Relaxed structures: Pt4Se5Te3

In Pt4Se5Te3, one Te atom in 9 (site 1 of 3) was replaced by Cl, As or Bi. All runs used one cell of 36 atoms, in which the atoms and the lattice relaxed.

Pt4Se5Te3 (P3m1), relaxed in PBE+D3(BJ) (VASP):
{"group": "P3m1", "cell": {"a": 3.887, "c": 19.51}, "sites": [["Pt", "1a", 0, 0, 0.2489], ["Pt", "1a", 0, 0, 0.5018], ["Pt", "1a", 0, 0, 0.7556], ["Pt", "1a", 0, 0, 0.9961], ["Se", "1b", "1/3", "2/3", 0.312], ["Se", "1b", "1/3", "2/3", 0.5667], ["Se", "1b", "1/3", "2/3", 0.8204], ["Se", "1c", "2/3", "1/3", 0.1859], ["Se", "1c", "2/3", "1/3", 0.9313], ["Te", "1b", "1/3", "2/3", 0.0676], ["Te", "1c", "2/3", "1/3", 0.4295], ["Te", "1c", "2/3", "1/3", 0.6841]]}

Cl substituting for Te (site 1 of 3) in Pt4Se5Te3 (P3m1), 1 in 9, relaxed in PBE+D3(BJ) (VASP):
{"group": "P31m", "cell": {"a": 6.706, "c": 19.589}, "sites": [["Cl", "1a", 0, 0, 0.0634], ["Pt", "3c", 0, 0.6654, 0.2486], ["Pt", "3c", 0, 0.6656, 0.7561], ["Pt", "3c", 0, 0.6661, 0.5021], ["Pt", "3c", 0, 0.6675, 0.9951], ["Se", "1a", 0, 0, 0.3107], ["Se", "1a", 0, 0, 0.5672], ["Se", "1a", 0, 0, 0.8236], ["Se", "2b", "1/3", "2/3", 0.3121], ["Se", "2b", "1/3", "2/3", 0.5671], ["Se", "2b", "1/3", "2/3", 0.8207], ["Se", "3c", 0, 0.3345, 0.1853], ["Se", "3c", 0, 0.3366, 0.9321], ["Te", "2b", "1/3", "2/3", 0.067], ["Te", "3c", 0, 0.3323, 0.6847], ["Te", "3c", 0, 0.3333, 0.4297]]}

As substituting for Te (site 1 of 3) in Pt4Se5Te3 (P3m1), 1 in 9, relaxed in PBE+D3(BJ) (VASP):
{"group": "P31m", "cell": {"a": 6.709, "c": 19.484}, "sites": [["As", "1a", 0, 0, 0.0614], ["Pt", "3c", 0, 0.6656, 0.2467], ["Pt", "3c", 0, 0.6664, 0.757], ["Pt", "3c", 0, 0.6665, 0.5017], ["Pt", "3c", 0, 0.6736, 0.9986], ["Se", "1a", 0, 0, 0.3094], ["Se", "1a", 0, 0, 0.567], ["Se", "1a", 0, 0, 0.8225], ["Se", "2b", "1/3", "2/3", 0.3099], ["Se", "2b", "1/3", "2/3", 0.567], ["Se", "2b", "1/3", "2/3", 0.8223], ["Se", "3c", 0, 0.3292, 0.1829], ["Se", "3c", 0, 0.3295, 0.9336], ["Te", "2b", "1/3", "2/3", 0.0687], ["Te", "3c", 0, 0.3326, 0.6851], ["Te", "3c", 0, 0.333, 0.4291]]}

Bi substituting for Te (site 1 of 3) in Pt4Se5Te3 (P3m1), 1 in 9, relaxed in PBE+D3(BJ) (VASP):
{"group": "P31m", "cell": {"a": 6.737, "c": 19.584}, "sites": [["Bi", "1a", 0, 0, 0.0723], ["Pt", "3c", 0, 0.6639, 0.9937], ["Pt", "3c", 0, 0.6656, 0.755], ["Pt", "3c", 0, 0.6664, 0.5026], ["Pt", "3c", 0, 0.6671, 0.2502], ["Se", "1a", 0, 0, 0.3134], ["Se", "1a", 0, 0, 0.5674], ["Se", "1a", 0, 0, 0.8204], ["Se", "2b", "1/3", "2/3", 0.3124], ["Se", "2b", "1/3", "2/3", 0.5669], ["Se", "2b", "1/3", "2/3", 0.8195], ["Se", "3c", 0, 0.3208, 0.9296], ["Se", "3c", 0, 0.3313, 0.1872], ["Te", "2b", "1/3", "2/3", 0.0649], ["Te", "3c", 0, 0.3318, 0.684], ["Te", "3c", 0, 0.3324, 0.4308]]}
